Relaxed structures: In2Al2P3As

Biaxial strain was applied to In2Al2P3As in the (0001) plane. Positive strain is tensile. Indices refer to the conventional cell of the ordered crystal (R3m). The atoms and the rest of the lattice relaxed, so that the only stress is the imposed one.

In2Al2P3As (R3m), relaxed in HSE06 (our DFT code):
{"group": "R3m", "cell": {"a": 4.052, "c": 39.877}, "sites": [["Al", "3a", 0, 0, 0.2531], ["Al", "3a", 0, 0, 0.9972], ["As", "3a", 0, 0, 0.8117], ["In", "3a", 0, 0, 0.5045], ["In", "3a", 0, 0, 0.746], ["P", "3a", 0, 0, 0.0563], ["P", "3a", 0, 0, 0.3126], ["P", "3a", 0, 0, 0.5686]]}

In2Al2P3As (R3m), relaxed in optB86b-vdW (VASP):
{"group": "R3m", "cell": {"a": 4.063, "c": 40.048}, "sites": [["Al", "3a", 0, 0, 0.003], ["Al", "3a", 0, 0, 0.7469], ["As", "3a", 0, 0, 0.1884], ["In", "3a", 0, 0, 0.2541], ["In", "3a", 0, 0, 0.4952], ["P", "3a", 0, 0, 0.4311], ["P", "3a", 0, 0, 0.6874], ["P", "3a", 0, 0, 0.944]]}

In2Al2P3As (R3m), -1.5% biaxial strain in the (0001) plane, relaxed in HSE06 (our DFT code):
{"group": "R3m", "cell": {"a": 3.991, "c": 40.207}, "sites": [["Al", "3a", 0, 0, 0.2533], ["Al", "3a", 0, 0, 0.9973], ["As", "3a", 0, 0, 0.8114], ["In", "3a", 0, 0, 0.505], ["In", "3a", 0, 0, 0.7464], ["P", "3a", 0, 0, 0.0559], ["P", "3a", 0, 0, 0.3123], ["P", "3a", 0, 0, 0.5684]]}

In2Al2P3As (R3m), -1.5% biaxial strain in the (0001) plane, relaxed in PBEsol (our DFT code):
{"group": "R3m", "cell": {"a": 3.982, "c": 40.112}, "sites": [["Al", "3a", 0, 0, 0.2532], ["Al", "3a", 0, 0, 0.9973], ["As", "3a", 0, 0, 0.8113], ["In", "3a", 0, 0, 0.5051], ["In", "3a", 0, 0, 0.7465], ["P", "3a", 0, 0, 0.0559], ["P", "3a", 0, 0, 0.3123], ["P", "3a", 0, 0, 0.5684]]}

In2Al2P3As (R3m), -1.5% biaxial strain in the (0001) plane, relaxed in r2SCAN (our DFT code):
{"group": "R3m", "cell": {"a": 3.992, "c": 40.245}, "sites": [["Al", "3a", 0, 0, 0.0027], ["Al", "3a", 0, 0, 0.7467], ["As", "3a", 0, 0, 0.1887], ["In", "3a", 0, 0, 0.2535], ["In", "3a", 0, 0, 0.495], ["P", "3a", 0, 0, 0.4316], ["P", "3a", 0, 0, 0.6877], ["P", "3a", 0, 0, 0.9441]]}

In2Al2P3As (R3m), -1.5% biaxial strain in the (0001) plane, relaxed in optB86b-vdW (VASP):
{"group": "R3m", "cell": {"a": 4.002, "c": 40.39}, "sites": [["Al", "3a", 0, 0, 0.0028], ["Al", "3a", 0, 0, 0.7467], ["As", "3a", 0, 0, 0.1887], ["In", "3a", 0, 0, 0.2537], ["In", "3a", 0, 0, 0.4947], ["P", "3a", 0, 0, 0.4313], ["P", "3a", 0, 0, 0.6877], ["P", "3a", 0, 0, 0.9444]]}

In2Al2P3As (R3m), +1.5% biaxial strain in the (0001) plane, relaxed in HSE06 (our DFT code):
{"group": "R3m", "cell": {"a": 4.113, "c": 39.562}, "sites": [["Al", "3a", 0, 0, 0.003], ["Al", "3a", 0, 0, 0.7471], ["As", "3a", 0, 0, 0.188], ["In", "3a", 0, 0, 0.2543], ["In", "3a", 0, 0, 0.4959], ["P", "3a", 0, 0, 0.4312], ["P", "3a", 0, 0, 0.6871], ["P", "3a", 0, 0, 0.9433]]}

In2Al2P3As (R3m), +1.5% biaxial strain in the (0001) plane, relaxed in PBEsol (our DFT code):
{"group": "R3m", "cell": {"a": 4.103, "c": 39.42}, "sites": [["Al", "3a", 0, 0, 0.0031], ["Al", "3a", 0, 0, 0.7473], ["As", "3a", 0, 0, 0.188], ["In", "3a", 0, 0, 0.2543], ["In", "3a", 0, 0, 0.4959], ["P", "3a", 0, 0, 0.4311], ["P", "3a", 0, 0, 0.687], ["P", "3a", 0, 0, 0.9433]]}

In2Al2P3As (R3m), +1.5% biaxial strain in the (0001) plane, relaxed in r2SCAN (our DFT code):
{"group": "R3m", "cell": {"a": 4.114, "c": 39.604}, "sites": [["Al", "3a", 0, 0, 0.0029], ["Al", "3a", 0, 0, 0.7472], ["As", "3a", 0, 0, 0.188], ["In", "3a", 0, 0, 0.2543], ["In", "3a", 0, 0, 0.4959], ["P", "3a", 0, 0, 0.4312], ["P", "3a", 0, 0, 0.6871], ["P", "3a", 0, 0, 0.9434]]}

In2Al2P3As (R3m), +1.5% biaxial strain in the (0001) plane, relaxed in optB86b-vdW (VASP):
{"group": "R3m", "cell": {"a": 4.124, "c": 39.721}, "sites": [["Al", "3a", 0, 0, 0.0031], ["Al", "3a", 0, 0, 0.7471], ["As", "3a", 0, 0, 0.1881], ["In", "3a", 0, 0, 0.2544], ["In", "3a", 0, 0, 0.4956], ["P", "3a", 0, 0, 0.4309], ["P", "3a", 0, 0, 0.6871], ["P", "3a", 0, 0, 0.9436]]}

In2Al2P3As (R3m), +3% biaxial strain in the (0001) plane, relaxed in HSE06 (our DFT code):
{"group": "R3m", "cell": {"a": 4.174, "c": 39.265}, "sites": [["Al", "3a", 0, 0, 0.2527], ["Al", "3a", 0, 0, 0.9969], ["As", "3a", 0, 0, 0.8123], ["In", "3a", 0, 0, 0.5037], ["In", "3a", 0, 0, 0.7454], ["P", "3a", 0, 0, 0.057], ["P", "3a", 0, 0, 0.3131], ["P", "3a", 0, 0, 0.5689]]}

In2Al2P3As (R3m), +3% biaxial strain in the (0001) plane, relaxed in PBEsol (our DFT code):
{"group": "R3m", "cell": {"a": 4.164, "c": 39.101}, "sites": [["Al", "3a", 0, 0, 0.2525], ["Al", "3a", 0, 0, 0.9968], ["As", "3a", 0, 0, 0.8123], ["In", "3a", 0, 0, 0.5037], ["In", "3a", 0, 0, 0.7453], ["P", "3a", 0, 0, 0.0571], ["P", "3a", 0, 0, 0.3132], ["P", "3a", 0, 0, 0.5691]]}

In2Al2P3As (R3m), +3% biaxial strain in the (0001) plane, relaxed in r2SCAN (our DFT code):
{"group": "R3m", "cell": {"a": 4.175, "c": 39.307}, "sites": [["Al", "3a", 0, 0, 0.2527], ["Al", "3a", 0, 0, 0.997], ["As", "3a", 0, 0, 0.8123], ["In", "3a", 0, 0, 0.5036], ["In", "3a", 0, 0, 0.7454], ["P", "3a", 0, 0, 0.057], ["P", "3a", 0, 0, 0.3131], ["P", "3a", 0, 0, 0.569]]}

In2Al2P3As (R3m), +3% biaxial strain in the (0001) plane, relaxed in optB86b-vdW (VASP):
{"group": "R3m", "cell": {"a": 4.185, "c": 39.41}, "sites": [["Al", "3a", 0, 0, 0.0033], ["Al", "3a", 0, 0, 0.7473], ["As", "3a", 0, 0, 0.1877], ["In", "3a", 0, 0, 0.2547], ["In", "3a", 0, 0, 0.4961], ["P", "3a", 0, 0, 0.4308], ["P", "3a", 0, 0, 0.6869], ["P", "3a", 0, 0, 0.9432]]}

In2Al2P3As (R3m), +3% biaxial strain in the (0001) plane, relaxed in LDA (CP2K):
{"group": "R3m", "cell": {"a": 4.136, "c": 38.866}, "sites": [["Al", "3a", 0, 0, 0.2525], ["Al", "3a", 0, 0, 0.9968], ["As", "3a", 0, 0, 0.8123], ["In", "3a", 0, 0, 0.5037], ["In", "3a", 0, 0, 0.7454], ["P", "3a", 0, 0, 0.057], ["P", "3a", 0, 0, 0.3131], ["P", "3a", 0, 0, 0.5691]]}

In2Al2P3As (R3m), +3% biaxial strain in the (0001) plane, other dimensions held, relaxed in HSE06 (our DFT code):
{"group": "R3m", "cell": {"a": 4.174, "c": 39.877}, "sites": [["Al", "3a", 0, 0, 0.2529], ["Al", "3a", 0, 0, 0.9972], ["As", "3a", 0, 0, 0.8121], ["In", "3a", 0, 0, 0.5038], ["In", "3a", 0, 0, 0.7456], ["P", "3a", 0, 0, 0.0568], ["P", "3a", 0, 0, 0.3129], ["P", "3a", 0, 0, 0.5687]]}

In2Al2P3As (R3m), +3% biaxial strain in the (0001) plane, other dimensions held, relaxed in PBEsol (our DFT code):
{"group": "R3m", "cell": {"a": 4.164, "c": 39.758}, "sites": [["Al", "3a", 0, 0, 0.2527], ["Al", "3a", 0, 0, 0.9971], ["As", "3a", 0, 0, 0.8121], ["In", "3a", 0, 0, 0.5039], ["In", "3a", 0, 0, 0.7456], ["P", "3a", 0, 0, 0.0569], ["P", "3a", 0, 0, 0.313], ["P", "3a", 0, 0, 0.5688]]}

In2Al2P3As (R3m), +3% biaxial strain in the (0001) plane, other dimensions held, relaxed in r2SCAN (our DFT code):
{"group": "R3m", "cell": {"a": 4.175, "c": 39.918}, "sites": [["Al", "3a", 0, 0, 0.2529], ["Al", "3a", 0, 0, 0.9972], ["As", "3a", 0, 0, 0.8121], ["In", "3a", 0, 0, 0.5038], ["In", "3a", 0, 0, 0.7457], ["P", "3a", 0, 0, 0.0568], ["P", "3a", 0, 0, 0.3129], ["P", "3a", 0, 0, 0.5687]]}

In2Al2P3As (R3m), +3% biaxial strain in the (0001) plane, other dimensions held, relaxed in optB86b-vdW (VASP):
{"group": "R3m", "cell": {"a": 4.185, "c": 40.048}, "sites": [["Al", "3a", 0, 0, 0.003], ["Al", "3a", 0, 0, 0.7471], ["As", "3a", 0, 0, 0.1879], ["In", "3a", 0, 0, 0.2545], ["In", "3a", 0, 0, 0.4959], ["P", "3a", 0, 0, 0.431], ["P", "3a", 0, 0, 0.6871], ["P", "3a", 0, 0, 0.9435]]}
